Computed properties of Ta3WCN2 (Imm2)

This crystal was built from Nb3WCN2 (Imm2; itself made from Nb4N3 by substitution) by replacing Nb by Ta.

Structure relaxed by r2SCAN in the program VASP. Relaxed separately: the machine-learned potential PET-OMAD-S.

Computing times, on virtual CPUs of a shared Intel Xeon server
Method | k-points | One run
r2SCAN (VASP) | 12×12×12 | 3.2 min on 6 CPUs
revTPSS (VASP) | 12×12×12 | 3.4 min on 6 CPUs
PET-OMAD-S | n/a | under 1 s on 1 CPU
One run is the wall time to compute the 7-atom cell from scratch, at fixed geometry with those k-points, plus any analysis of its bands, orbitals and charges, which differs between methods.

The formation energy's elemental references include diamond-cubic C. Optical values are for the mean permittivity over polarisations, from direct transitions, broadened by 0.1 eV or more, and lack excitons, local fields and phonons. They have a k-mesh of their own (18×18×18), which can leave them a few per cent off. Free electrons have Gaussian fillings of 0.2 eV here, and an assumed damping of 0.1 eV. In tests on known metals, the reflectance of orange or red light was typically 5 points off, but up to 30 in coloured ones such as copper and gold. In tests on known crystals, the index and extinction at 193 nm were typically 0.1 off, and at times 0.6. The density of states is a broadened average over interpolated bands, and can be 20% or more from the value at the Fermi level itself.

The crystal is orthorhombic (Imm2). Its primitive cell in extended XYZ format, in Å:
7
Lattice="-2.1929 2.19 4.2788 2.1929 -2.19 4.2788 2.1929 2.19 -4.2788" pbc="T T T"
C 0 2.19 2.159
N 2.193 0 2.148
N 0 0 8.55
Ta 0 2.19 0.034
Ta 0 0 6.302
Ta 0 0 2.235
W 0 2.19 4.245

At 0 K, PET-OMAD-S finds no imaginary vibration in a supercell of 56 atoms.

Property | r2SCAN | PET-OMAD-S
Formation energy (eV/atom) | −0.742 | −0.783
Volume per atom (Å³) | 11.74 | 11.53
Reflectance at 589 nm (%) | 55.9 | n/a
Refractive index at 589 nm | 3.91 | n/a
Extinction coefficient at 193 nm | 2.04 | n/a
Bulk modulus (GPa) | n/a | 312
Density of states at E_F (states/eV per atom) | 0.29 | n/a

It has no band gap in r2SCAN, and the states at the Fermi level are mainly Ta d and W d. In GPAW, PBEsol gives an extinction coefficient at 193 nm of 1.97 (while in VASP it gives 2.18).